Y2Ru2Zn (Immm)

Y2Ru2Zn was modelled from La2Ru2Zn (Immm) by replacing La by Y.

Method
Our DFT code relaxed the cell in r2SCAN, with our DFT code's soft PAW datasets, plane waves to 500 eV, Gaussian smearing of 0.1 eV. That geometry also served for vdW-DF-cx (VASP). A copy was also relaxed with PBEsol (our DFT code) and the machine-learned potential MACE-MPA-0.

Computing times, on virtual CPUs of a shared AMD EPYC server
Method | k-points | One run
r2SCAN (our DFT code) | 11×11×11 | 2 min on 1 CPU
PBEsol (our DFT code) | 11×11×11 | 66 s on 1 CPU
vdW-DF-cx (VASP) | 11×11×11 | not given
MACE-MPA-0 | n/a | under 1 s on 1 CPU
PBEsol+DMFT (w2dynamics) | 10×10×10 | not given
One run is the wall time to compute the 5-atom cell from scratch, at fixed geometry with those k-points, plus any analysis of its bands, orbitals and charges, which differs between methods. DMFT's k-points and times are for primitive cells, which can have fewer atoms, and one run covers its bands and all the iterations of its loop.

The density of states is a broadened average over interpolated bands, and can be 20% or more from the value at the Fermi level itself.

Structure
The crystal is orthorhombic (Immm). Its primitive cell in extended XYZ format, in Å:
5
Lattice="-2.1519 2.7615 4.1772 2.1519 -2.7615 4.1772 2.1519 2.7615 -4.1772" pbc="T T T"
Zn 2.152 0 0
Ru 0 1.523 0
Ru 0 4 0
Y 0 0 2.466
Y 0 0 5.889

Properties
Property | r2SCAN | PBEsol | MACE-MPA-0 | vdW-DF-cx
Formation energy (eV/atom) | −0.373 | −0.308 | −0.356 | n/a
Volume per atom (Å³) | 19.86 | 19.30 | 20.31 | n/a
Bulk modulus (GPa) | n/a | 115 | 99 | n/a
Density of states at E_F (states/eV per atom) | 0.81 | 0.85 | n/a | 0.88
Shear modulus (GPa) | n/a | 36 | 36 | n/a
Debye temperature from elasticity (K) | n/a | 271 | 272 | n/a
Highest phonon at Γ (cm⁻¹) | 210 | 223 | 191 | n/a

It has no band gap in r2SCAN, and the states at the Fermi level are mainly Ru d. Dynamical mean-field theory (PBEsol+DMFT in w2dynamics; U = 4.7 eV and J = 0.62 eV on Ru d) describes the paramagnet at 600 K. Such results depend on U and J. The paramagnet is a Fermi liquid. It has a mass enhancement of 1.2 and no large unscreened d moment.

Stability
At 0 K, r2SCAN finds no imaginary vibration at the zone centre.